Monoclinic SbBiN2O from first principles

This crystal was built from SbVN2O (Cc; itself made from Si2N2O by substitution) by replacing V by Bi.

VASP relaxed the cell in r2SCAN, with PBE PAW potentials (N, O, Sb, Bi_d), a 520 eV cutoff, Gaussian smearing of 0.1 eV. A copy was also relaxed with PBEsol (VASP) and the machine-learned potential PET-MAD-S 1.6.

Computing times, on virtual CPUs of a shared server
Method | k-points | One run
r2SCAN (VASP) | 7×7×7 | not given
r2SCAN (GPAW) | 7×7×7 | 9.9 min on 8 CPUs
PBEsol (VASP) | 7×7×7 | not given
MS2 (VASP) | 7×7×7 | not given
PET-MAD-S 1.6 | n/a | under 1 s on 1 CPU
One run is the wall time to compute the 10-atom cell from scratch, at fixed geometry with those k-points, plus any analysis of its bands, orbitals and charges, which differs between methods.

An atom moved by 1.0 Å as the cell relaxed, so its bonds may not be those that it was built with. Spin-orbit coupling is left out of the properties listed below, though the crystal holds Bi.

Band gap (eV): r2SCAN gives 0.51, PBEsol gives 0.45
Formation energy (eV/atom): r2SCAN gives 0.286, PBEsol gives 0.242
Volume per atom (Å³): r2SCAN gives 16.45, PBEsol gives 15.90, PET-MAD-S 1.6 gives 16.14
Bulk modulus (GPa): PET-MAD-S 1.6 gives 52

In r2SCAN the gap is indirect.

At 0 K, PET-MAD-S 1.6 finds no imaginary vibration in a supercell of 80 atoms. In r2SCAN it is unstable against its elements.

data_SbBiN2O
_symmetry_space_group_name_H-M 'Cc'
_symmetry_Int_Tables_number 9
_cell_length_a 10.997
_cell_length_b 5.804
_cell_length_c 5.775
_cell_angle_alpha 90
_cell_angle_beta 116.83
_cell_angle_gamma 90
loop_
_atom_site_label
_atom_site_fract_x
_atom_site_fract_y
_atom_site_fract_z
N1 0.2352 0.0239 0.9143
N2 0.285 0.4145 0.3544
O1 0.0349 0.2631 0.3974
Bi1 0.3255 0.7411 0.23
Sb1 0.1194 0.2148 0.1112